ScTlGeBr6 (P312)

This crystal was derived from ScTlGeCl6 (P312) by replacing Cl by Br.

Our DFT code relaxed the cell in r2SCAN, with our DFT code's soft PAW datasets, plane waves to 500 eV, Gaussian smearing of 0.02 eV. That geometry also served for the hybrid HSE06 (VASP). A copy was also relaxed with PBEsol (our DFT code).

Computing times, on virtual CPUs of a shared AMD EPYC server
Method | k-points | One run
r2SCAN (our DFT code) | 4×4×4 | 48 s on 1 CPU
PBEsol (our DFT code) | 4×4×4 | 32 s on 1 CPU
GLLB-SC (GPAW) | 4×4×4 | not given
MGGAC (VASP) | 4×4×4 | not given
CAM-B3LYP (VASP) | 3×3×2 | not given
HSE06 (VASP) | 3×3×2 | not given
HSE06+BSE (VASP) | 4×4×4 | not given
One run is the wall time to compute the 9-atom cell from scratch, at fixed geometry with those k-points, plus any analysis of its bands, orbitals and charges, which differs between methods. The time of a method with +BSE in its name includes its semilocal bands and screening, but not the run whose gap it borrows.

Spin-orbit coupling is left out of the properties listed below, though the crystal holds Tl. The formation energy's elemental references include the Br2 molecule.

The crystal is trigonal (P312). Its primitive cell in fractional coordinates:
a, b, c = 7.085, 7.085, 7.16 Å; α, β, γ = 90°, 90°, 120°
Br 0.0146 0.3766 0.2834
Br 0.6234 0.638 0.2834
Br 0.362 0.9854 0.2834
Br 0.6234 0.9854 0.7166
Br 0.362 0.3766 0.7166
Br 0.0146 0.638 0.7166
Sc 0.3333 0.6667 0.5
Ge 0.6667 0.3333 0.5
Tl 0 0 0

Property | Method and value
Band gap (eV) | r2SCAN gives 2.82, HSE06 gives 3.61, PBEsol gives 2.47
Formation energy (eV/atom) | r2SCAN gives −1.406, PBEsol gives −1.285
Volume per atom (Å³) | r2SCAN gives 34.58, PBEsol gives 33.14
Bulk modulus (GPa) | PBEsol gives 17
Harmonic-mean hole mass (m_e) | r2SCAN gives 2.43, PBEsol gives 2.33
Long-wavelength refractive index | r2SCAN gives 2.06, PBEsol gives 2.19

In r2SCAN the gap is indirect; the valence edge is mainly Br p; the conduction edge is mainly Sc d. CAM-B3LYP typically makes a semiconductor's gap 2.5 eV too wide. The hybrid CAM-B3LYP in the program VASP disagrees on the band gap, giving 6.39 eV. LDA in the program GPAW disagrees on the volume per atom, giving 30.70 Å³. Excitons were added by the Bethe-Salpeter equation (HSE06+BSE, in VASP), on r2SCAN bands moved rigidly to the gap of HSE06. In tests, such excitons' binding energies lay 10 to 90% above those of published calculations. The ions are held still. In a polar crystal their screening weakens the real binding, at times severalfold if it is well under 1 eV. The equation's k-mesh and limited bands can put its refractive index 5% off, or 10% near the absorption edge. HSE06's gap is often 1 to 3 eV too narrow in a wide-gap crystal, and about 1 eV in a thin film, which puts the excitons too low by as much, and an index up to 15% too high. In HSE06+BSE, the lowest direct exciton's binding energy is 0.85 eV, the lowest bright exciton's energy is 2.87 eV and the mean refractive index at 589 nm is 2.45. The binding energy counts from the smallest direct gap, and that exciton is bright.

At 0 K, r2SCAN finds a vibration that is very soft or unstable.